Relaxed structures: Cs2AgBiBr6

The Ag and Bi atoms of Cs2AgBiBr6 were arranged in different patterns on the sites that they share. All patterns used one cell of 20 atoms with 4 of these sites, and the atoms and the lattice relaxed.

Cs2AgBiBr6 (I4/mmm), relaxed in PBEsol (GPAW):
{"group": "I4/mmm", "cell": {"a": 7.922, "c": 11.179}, "sites": [["Ag", "2b", 0, 0, 0.5], ["Bi", "2a", 0, 0, 0], ["Br", "4e", 0, 0, 0.2541], ["Br", "8h", 0.2463, 0.2463, 0.5], ["Cs", "4d", 0, 0.5, 0.25]]}

Cs2AgBiBr6 (P4/mmm), P4/mmm order with 67% unlike pairs, relaxed in PBEsol (GPAW):
{"group": "P4/mmm", "cell": {"a": 7.929, "c": 5.629}, "sites": [["Ag", "1a", 0, 0, 0], ["Bi", "1c", 0.5, 0.5, 0], ["Br", "1b", 0, 0, 0.5], ["Br", "1d", 0.5, 0.5, 0.5], ["Br", "4j", 0.2484, 0.2484, 0], ["Cs", "2e", 0, 0.5, 0.5]]}

Cs2AgBiBr6 (P4/mmm), P4/mmm order with 33% unlike pairs, relaxed in PBEsol (GPAW):
{"group": "P4/mmm", "cell": {"a": 5.615, "c": 11.427}, "sites": [["Ag", "1b", 0, 0, 0.5], ["Bi", "1a", 0, 0, 0], ["Br", "2e", 0, 0.5, 0.5], ["Br", "2f", 0, 0.5, 0], ["Br", "2g", 0, 0, 0.2468], ["Cs", "2h", 0.5, 0.5, 0.2968]]}
